Relaxed structures: Zr3IrRhAuZn3

In Zr3IrRhAuZn3, one Ir atom in 6 was replaced by Fe, Ag or In. All runs used one cell of 54 atoms, in which the atoms and the lattice relaxed.

Zr3IrRhAuZn3 (P3), relaxed in r2SCAN:
{"group": "P3", "cell": {"a": 7.277, "c": 3.389}, "sites": [["Au", "1c", "2/3", "1/3", 0.9987], ["Ir", "1b", "1/3", "2/3", 0.4997], ["Rh", "1a", 0, 0, 0.4998], ["Zn", "3d", 0.3926, 0.332, 0.4996], ["Zr", "3d", 0.0737, 0.3347, 0.001]]}

Zr3IrRhAuZn3 (P3), relaxed in PBEsol:
{"group": "P3", "cell": {"a": 7.268, "c": 3.317}, "sites": [["Au", "1c", "2/3", "1/3", 0.0011], ["Ir", "1b", "1/3", "2/3", 0.5001], ["Rh", "1a", 0, 0, 0.5], ["Zn", "3d", 0.3902, 0.058, 0.5003], ["Zr", "3d", 0.0701, 0.7358, 0.9993]]}

Fe substituting for Ir in Zr3IrRhAuZn3 (P3), 1 in 6, relaxed in r2SCAN:
{"group": "R3", "cell": {"a": 12.627, "c": 20.131}, "sites": [["Au", "9b", 0.0005, 0.3345, 0.1669], ["Au", "9b", 0.0016, 0.3338, 0.6659], ["Fe", "3a", 0, 0, 0.5833], ["Ir", "3a", 0, 0, 0.0836], ["Ir", "3a", 0, 0, 0.2507], ["Ir", "3a", 0, 0, 0.4152], ["Ir", "3a", 0, 0, 0.7512], ["Ir", "3a", 0, 0, 0.916], ["Rh", "9b", 0, 0.6665, 0.0833], ["Rh", "9b", 0.0002, 0.6657, 0.25], ["Zn", "9b", 0.0875, 0.2352, 0.5833], ["Zn", "9b", 0.0898, 0.5158, 0.9168], ["Zn", "9b", 0.0901, 0.5157, 0.7506], ["Zn", "9b", 0.0901, 0.5156, 0.0823], ["Zn", "9b", 0.0906, 0.516, 0.4169], ["Zn", "9b", 0.0911, 0.5168, 0.583], ["Zr", "9b", 0.1921, 0.1304, 0.501], ["Zr", "9b", 0.1922, 0.1303, 0.6657], ["Zr", "9b", 0.1975, 0.7306, 0.9999], ["Zr", "9b", 0.1976, 0.7308, 0.5003], ["Zr", "9b", 0.1981, 0.135, 0.0002], ["Zr", "9b", 0.1983, 0.1349, 0.167]]}

Fe substituting for Ir in Zr3IrRhAuZn3 (P3), 1 in 6, relaxed in PBEsol:
{"group": "R3", "cell": {"a": 12.562, "c": 19.879}, "sites": [["Au", "9b", 0.0005, 0.3324, 0.5004], ["Au", "9b", 0.0017, 0.3336, 0.6659], ["Fe", "3a", 0, 0, 0.5833], ["Ir", "3a", 0, 0, 0.0836], ["Ir", "3a", 0, 0, 0.2505], ["Ir", "3a", 0, 0, 0.4144], ["Ir", "3a", 0, 0, 0.7521], ["Ir", "3a", 0, 0, 0.9162], ["Rh", "9b", 0.0003, 0.6669, "5/12"], ["Rh", "9b", 0.0004, 0.6656, 0.25], ["Zn", "9b", 0.0883, 0.2348, 0.5834], ["Zn", "9b", 0.0902, 0.5169, 0.9169], ["Zn", "9b", 0.0905, 0.5166, 0.7506], ["Zn", "9b", 0.0906, 0.5165, 0.082], ["Zn", "9b", 0.091, 0.5169, 0.4173], ["Zn", "9b", 0.0916, 0.5178, 0.5829], ["Zr", "9b", 0.1921, 0.1296, 0.5008], ["Zr", "9b", 0.1922, 0.1293, 0.6659], ["Zr", "9b", 0.198, 0.7323, 0.5004], ["Zr", "9b", 0.1981, 0.7321, 0.9998], ["Zr", "9b", 0.1987, 0.7311, 0.6669], ["Zr", "9b", 0.199, 0.7315, 0.8336]]}

Ag substituting for Ir in Zr3IrRhAuZn3 (P3), 1 in 6, relaxed in r2SCAN:
{"group": "R3", "cell": {"a": 12.616, "c": 20.386}, "sites": [["Ag", "3a", 0, 0, 0.2498], ["Au", "9b", 0.0004, 0.3334, 0.8335], ["Au", "9b", 0.0005, 0.3337, 0.9995], ["Ir", "3a", 0, 0, 0.0832], ["Ir", "3a", 0, 0, 0.4175], ["Ir", "3a", 0, 0, 0.5833], ["Ir", "3a", 0, 0, 0.7494], ["Ir", "3a", 0, 0, 0.9165], ["Rh", "9b", 0, 0.6665, 0.4165], ["Rh", "9b", 0.0012, 0.6669, 0.9167], ["Zn", "9b", 0.09, 0.5157, 0.25], ["Zn", "9b", 0.0903, 0.2414, 0.0836], ["Zn", "9b", 0.0903, 0.5161, 0.5832], ["Zn", "9b", 0.0909, 0.5167, 0.9166], ["Zn", "9b", 0.091, 0.5154, 0.0836], ["Zn", "9b", 0.091, 0.242, 0.7494], ["Zr", "9b", 0.1922, 0.7304, 0.8304], ["Zr", "9b", 0.1931, 0.7308, 0.0034], ["Zr", "9b", 0.1964, 0.1335, 0.9997], ["Zr", "9b", 0.1968, 0.1337, 0.8334], ["Zr", "9b", 0.1969, 0.134, 0.5006], ["Zr", "9b", 0.1972, 0.1344, 0.6667]]}

Ag substituting for Ir in Zr3IrRhAuZn3 (P3), 1 in 6, relaxed in PBEsol:
{"group": "R3", "cell": {"a": 12.57, "c": 20.059}, "sites": [["Ag", "3a", 0, 0, 0.5833], ["Au", "9b", 0.0001, 0.3332, 0.1668], ["Au", "9b", 0.0005, 0.3335, 0.3329], ["Ir", "3a", 0, 0, 0.0828], ["Ir", "3a", 0, 0, 0.2496], ["Ir", "3a", 0, 0, 0.4167], ["Ir", "3a", 0, 0, 0.7505], ["Ir", "3a", 0, 0, 0.9169], ["Rh", "9b", 0, 0.6665, 0.7499], ["Rh", "9b", 0.0011, 0.667, 0.25], ["Zn", "9b", 0.0907, 0.5171, 0.5834], ["Zn", "9b", 0.091, 0.2409, 0.4172], ["Zn", "9b", 0.0912, 0.5173, 0.9165], ["Zn", "9b", 0.0916, 0.5166, 0.4167], ["Zn", "9b", 0.0917, 0.2415, 0.0827], ["Zn", "9b", 0.0917, 0.5179, 0.2499], ["Zr", "9b", 0.1933, 0.7323, 0.1641], ["Zr", "9b", 0.1939, 0.7326, 0.3363], ["Zr", "9b", 0.1971, 0.1328, 0.3331], ["Zr", "9b", 0.1976, 0.1332, 0.8338], ["Zr", "9b", 0.1978, 0.1333, 0.1667], ["Zr", "9b", 0.1984, 0.1339, 0]]}

In substituting for Ir in Zr3IrRhAuZn3 (P3), 1 in 6, relaxed in r2SCAN:
{"group": "R3", "cell": {"a": 12.656, "c": 20.354}, "sites": [["Au", "9b", 0.001, 0.3335, 0.9998], ["Au", "9b", 0.0014, 0.3341, 0.5], ["In", "3a", 0, 0, 0.2471], ["Ir", "3a", 0, 0, 0.0866], ["Ir", "3a", 0, 0, 0.4174], ["Ir", "3a", 0, 0, 0.5826], ["Ir", "3a", 0, 0, 0.7493], ["Ir", "3a", 0, 0, 0.9162], ["Rh", "9b", 0.0001, 0.6676, 0.9177], ["Rh", "9b", 0.0013, 0.6668, 0.4156], ["Zn", "9b", 0.0868, 0.5157, 0.9163], ["Zn", "9b", 0.0898, 0.5156, 0.2502], ["Zn", "9b", 0.0901, 0.2406, 0.7486], ["Zn", "9b", 0.0904, 0.2406, 0.0849], ["Zn", "9b", 0.0908, 0.2416, 0.4166], ["Zn", "9b", 0.0911, 0.5166, 0.5834], ["Zr", "9b", 0.187, 0.7337, 0.8292], ["Zr", "9b", 0.1909, 0.7328, 0.0043], ["Zr", "9b", 0.1943, 0.1308, 0.0002], ["Zr", "9b", 0.1965, 0.1332, 0.6664], ["Zr", "9b", 0.1966, 0.1336, 0.5004], ["Zr", "9b", 0.1968, 0.1333, 0.8333]]}

In substituting for Ir in Zr3IrRhAuZn3 (P3), 1 in 6, relaxed in PBEsol:
{"group": "R3", "cell": {"a": 12.607, "c": 20.037}, "sites": [["Au", "9b", 0.0001, 0.3344, 0.6665], ["Au", "9b", 0.0014, 0.3338, 0.4999], ["In", "3a", 0, 0, 0.2486], ["Ir", "3a", 0, 0, 0.0859], ["Ir", "3a", 0, 0, 0.4167], ["Ir", "3a", 0, 0, 0.5831], ["Ir", "3a", 0, 0, 0.7489], ["Ir", "3a", 0, 0, 0.9165], ["Rh", "9b", 0.0001, 0.6676, 0.9171], ["Rh", "9b", 0.0013, 0.6667, 0.4162], ["Zn", "9b", 0.0877, 0.5168, 0.9162], ["Zn", "9b", 0.0904, 0.5169, 0.2503], ["Zn", "9b", 0.0908, 0.2401, 0.7486], ["Zn", "9b", 0.0911, 0.24, 0.0851], ["Zn", "9b", 0.0916, 0.241, 0.4163], ["Zn", "9b", 0.092, 0.5178, 0.5833], ["Zr", "9b", 0.1891, 0.7354, 0.8297], ["Zr", "9b", 0.1907, 0.7345, 0.004], ["Zr", "9b", 0.1957, 0.1308, 0.0003], ["Zr", "9b", 0.1968, 0.1324, 0.5003], ["Zr", "9b", 0.1974, 0.1326, 0.8332], ["Zr", "9b", 0.1982, 0.1332, 0.6664]]}
